Computed properties of RbZn2BO3H2 (R32)

RbZn2BO3H2 was built from CsBe2BO3F2 (R32) by replacing Cs by Rb, then replacing Be by Zn, then replacing F by H.

Method
We optimised the atoms and lattice with plane-wave r2SCAN in VASP, keeping the symmetry. We then ran the hybrid HSE06@PBE (GPAW) on the result. For comparison we relaxed it with PBE (VASP) and the machine-learned potential SevenNet-0.

Computing times, on virtual CPUs of a shared server
Method | k-points | One run
r2SCAN (VASP) | 7×7×7 | not given
r2SCAN (GPAW) | 7×7×7 | 22 min on 8 CPUs
PBE (VASP) | 7×7×7 | not given
SCAN (VASP) | 7×7×7 | not given
HSE06@PBE (GPAW) | 4×4×4 | 6 min on 4 CPUs
SevenNet-0 | n/a | under 1 s on 1 CPU
One run is the wall time to compute the 9-atom cell from scratch, at fixed geometry with those k-points, plus any analysis of its bands, orbitals and charges, which differs between methods.

In PBE, the valence edge lies off the points of symmetry and was only roughly located, which at times puts the hole mass 10% or more off.

Properties
Property | Method and value
Band gap (eV) | r2SCAN gives 4.70, HSE06@PBE gives 5.58, PBE gives 4.26
Formation energy (eV/atom) | r2SCAN gives −1.473, PBE gives −1.321, SevenNet-0 gives −1.298
Volume per atom (Å³) | r2SCAN gives 14.08, PBE gives 15.58, SevenNet-0 gives 17.39
Bulk modulus (GPa) | SevenNet-0 gives 24
Harmonic-mean electron mass (m_e) | r2SCAN gives 0.692, PBE gives 0.682
Harmonic-mean hole mass (m_e) | PBE gives 3.71

In r2SCAN the gap is indirect.

Stability
At 0 K, local-orbital AM05 in the program SIESTA finds no imaginary vibration at the zone centre, though SevenNet-0 finds a vibration that is very soft or unstable.

Structure
The crystal is trigonal (R32). Its primitive cell in extended XYZ format, in Å:
9
Lattice="4.9444 0 0 2.4722 -4.282 0 0 2.8546 -5.9838" pbc="T T T"
Zn 4.944 0 -3.853
Zn 2.472 -1.427 -2.131
B 2.472 1.427 -2.992
O 1.091 1.427 -2.992
O 3.163 0.231 -2.992
O 5.635 -1.659 -2.992
H 4.944 0 -5.422
H 2.472 -1.427 -0.562
Rb 0 0 0

Rb has 6 H at 2.91 Å; Zn has 1 H at 1.57 and 3 O at 1.99 Å; B has 3 O at 1.38 Å.